Relaxed structures: Ba4BiAsSb2O12

A uniaxial stress strained Ba4BiAsSb2O12 along [001]. Positive strain is tensile. The atoms and the rest of the lattice relaxed, so that the only stress is the imposed one.

Ba4BiAsSb2O12 (I4/mmm), -1% uniaxial strain along [001], relaxed in PBEsol (VASP):
{"group": "I4/mmm", "cell": {"a": 5.917, "c": 16.732}, "sites": [["As", "2a", 0, 0, 0], ["Ba", "8g", 0, 0.5, 0.1224], ["Bi", "2b", 0, 0, 0.5], ["O", "4e", 0, 0, 0.1137], ["O", "4e", 0, 0, 0.3661], ["O", "8f", 0.25, 0.25, 0.25], ["O", "8h", 0.2256, 0.2256, 0], ["Sb", "4e", 0, 0, 0.2466]]}

Ba4BiAsSb2O12 (I4/mmm), +1% uniaxial strain along [001], relaxed in PBEsol (VASP):
{"group": "I4/mmm", "cell": {"a": 5.891, "c": 17.07}, "sites": [["As", "2a", 0, 0, 0], ["Ba", "8g", 0, 0.5, 0.122], ["Bi", "2b", 0, 0, 0.5], ["O", "4e", 0, 0, 0.1123], ["O", "4e", 0, 0, 0.3659], ["O", "8f", 0.25, 0.25, 0.25], ["O", "8h", 0.226, 0.226, 0], ["Sb", "4e", 0, 0, 0.2478]]}

Ba4BiAsSb2O12 (I4/mmm), +2% uniaxial strain along [001], relaxed in PBEsol (VASP):
{"group": "I4/mmm", "cell": {"a": 5.88, "c": 17.239}, "sites": [["As", "2a", 0, 0, 0], ["Ba", "8g", 0, 0.5, 0.1217], ["Bi", "2b", 0, 0, 0.5], ["O", "4e", 0, 0, 0.1112], ["O", "4e", 0, 0, 0.3658], ["O", "8f", 0.25, 0.25, 0.25], ["O", "8h", 0.2263, 0.2263, 0], ["Sb", "4e", 0, 0, 0.2486]]}

Ba4BiAsSb2O12 (I4/mmm), +2% uniaxial strain along [001], other dimensions held, relaxed in PBEsol (VASP):
{"group": "I4/mmm", "cell": {"a": 5.904, "c": 17.239}, "sites": [["As", "2a", 0, 0, 0], ["Ba", "8g", 0, 0.5, 0.1216], ["Bi", "2b", 0, 0, 0.5], ["O", "4e", 0, 0, 0.1111], ["O", "4e", 0, 0, 0.3659], ["O", "8f", 0.25, 0.25, 0.25], ["O", "8h", 0.2262, 0.2262, 0], ["Sb", "4e", 0, 0, 0.2487]]}
